Computed properties of Sc8SnGe3N2 (Amm2)

This crystal was derived from Sc4Sn2N (I4/mmm) by replacing 75% of the Sn by Ge in an ordered pattern.

Method
r2SCAN: meta-GGA DFT (our DFT code), gave the structure
HSE06: hybrid DFT (our DFT code), at the r2SCAN geometry
PBEsol: plane-wave DFT (our DFT code), relaxed for itself

Computing times, on virtual CPUs of a shared AMD EPYC server
Method | k-points | One run
r2SCAN (our DFT code) | 6×6×6 | 3.3 min on 1 CPU
r2SCAN (VASP) | 6×6×6 | not given
PBEsol (our DFT code) | 6×6×6 | 2 min on 1 CPU
HSE06 (our DFT code) | 6×6×6 | 1.8 min on 12 CPUs
HSE03 (our DFT code) | 6×6×6 | 88 s on 12 CPUs
One run is the wall time to compute the 14-atom cell from scratch, at fixed geometry with those k-points, plus any analysis of its bands, orbitals and charges, which differs between methods.

HSE06 tends to make a metal's bands too wide and its moments too large, so a GGA is often nearer to measurement. The density of states is a broadened average over interpolated bands, and can be 20% or more from the value at the Fermi level itself. The k-mesh alone can make changes of about 3% in the density of states, so its trend here is hardly resolved.

Structure
{"space_group": "Amm2 (No. 38)", "abc_angstrom": [6.046, 6.044, 14.42], "angles": [90, 90, 90], "sites": [["N", "2a", 0, 0, 0.9991], ["N", "2b", 0.5, 0, 0.5018], ["Sc", "8f", 0.2534, 0.2477, 0.0018], ["Sc", "2a", 0, 0, 0.8375], ["Sc", "2b", 0.5, 0, 0.3374], ["Sc", "2b", 0.5, 0, 0.6643], ["Sc", "2a", 0, 0, 0.1565], ["Ge", "2a", 0, 0, 0.6399], ["Ge", "2b", 0.5, 0, 0.1414], ["Ge", "2b", 0.5, 0, 0.8603], ["Sn", "2a", 0, 0, 0.3549]]}

Properties
Property | r2SCAN | HSE06 | PBEsol
Formation energy (eV/atom) | −1.212 | n/a | −1.156
Volume per atom (Å³) | 18.82 | n/a | 18.34
Density of states within 0.4 eV of E_F (states/eV per atom) | 0.65 | 0.57 | 0.64

It has no band gap in r2SCAN, and the states at the Fermi level are mainly Sc d. It has none in HSE06 or HSE03 either.

Stability
At 0 K, the machine-learned potential PET-MAD-S 1.6 finds no imaginary vibration in a supercell of 56 atoms. Its r2SCAN energy of mixing from Sc4Sn2N and Sc4Ge2N in the I4/mmm structure is +12 meV/atom.